Orthorhombic Ga6PSb5 from first principles

Ga6PSb5 was derived from In6PSb5 (Pmm2; itself made from InSb by substitution) by replacing In by Ga.

How was it computed?
The geometry is from r2SCAN (our DFT code, 500 eV cutoff) under symmetry constraints. Single-point runs followed with the hybrid HSE06 (VASP).

Computing times, on virtual CPUs of a shared AMD EPYC server
Method | k-points | One run
r2SCAN (our DFT code) | 6×2×4 | 92 s on 1 CPU
r2SCAN+D4+SOC (our DFT code) | 6×2×4 | 2.2 min on 4 CPUs
mBEEF (VASP) | 6×2×4 | not given
HISS (our DFT code) | 3×1×2 | 66 s on 1 CPU
HSE06 (VASP) | 5×2×3 | not given
One run is the wall time to compute the 12-atom cell from scratch, at fixed geometry with those k-points, plus any analysis of its bands, orbitals and charges, which differs between methods. Semilocal runs correct the energies, forces and stresses of HSE06 (VASP) for a coarse k-mesh, and a single run's time leaves them out.

Spin-orbit coupling is left out of the properties listed below, though the crystal holds Sb. The formation energy's elemental references include orthorhombic P. For the thermal conductivity, force constants were fitted to randomly displaced supercells, with k-meshes of their own, for the phonons' Boltzmann equation with three-phonon, four-phonon and isotope scattering. The crystal is perfect, ordered and at its 0 K volume, and conduction and scattering by electrons are left out. With r2SCAN or PBEsol, half of about 90 measured crystals came within a fifth and nine in ten within a factor of 2, not counting the softest and most anharmonic, for which no value is given. Where a gap was too narrow for Born charges, long-range dipole forces are left out, which in tests changed a value by up to about 10%. A random alloy can conduct several times less than an ordered one, and tens of times less if its masses differ widely. A learned potential lacks long-range dipole forces, and is typically 10 to 25% from DFT. The HSE06 k-mesh is coarse, which can put its gap about 0.1 eV off.

Where are the atoms?
Orthorhombic, Pmm2 (No. 25), with a = 4.261 Å, b = 12.799 Å, c = 5.992 Å
P 1a (0, 0, 0.247)
Ga 2g (0, 0.1497, 0.009), 2h (1/2, 0.3299, 0.507), 1b (0, 1/2, 0.008), 1c (1/2, 0, 0.462)
Sb 2g (0, 0.3260, 0.250), 2h (1/2, 0.1579, 0.748), 1d (1/2, 1/2, 0.752)

What does the calculation predict?
Property | r2SCAN | HSE06
Band gap (eV) | 0.30 | 0.64
Formation energy (eV/atom) | −0.249 | n/a
Volume per atom (Å³) | 27.23 | n/a
Mean lattice thermal conductivity at 300 K (W/(m K)) | 17.7 | n/a

In r2SCAN the valence edge is mainly Sb p and Ga p; the conduction edge is mainly Ga s and Sb s. The hybrid HISS in our DFT code disagrees on the band gap, giving 0.99 eV. The machine-learned potential PET-OMat-S disagrees on the mean lattice thermal conductivity at 300 K, giving 11.7 W/(m K).

What is known of its stability?
At 0 K, r2SCAN finds no imaginary vibration at the zone centre.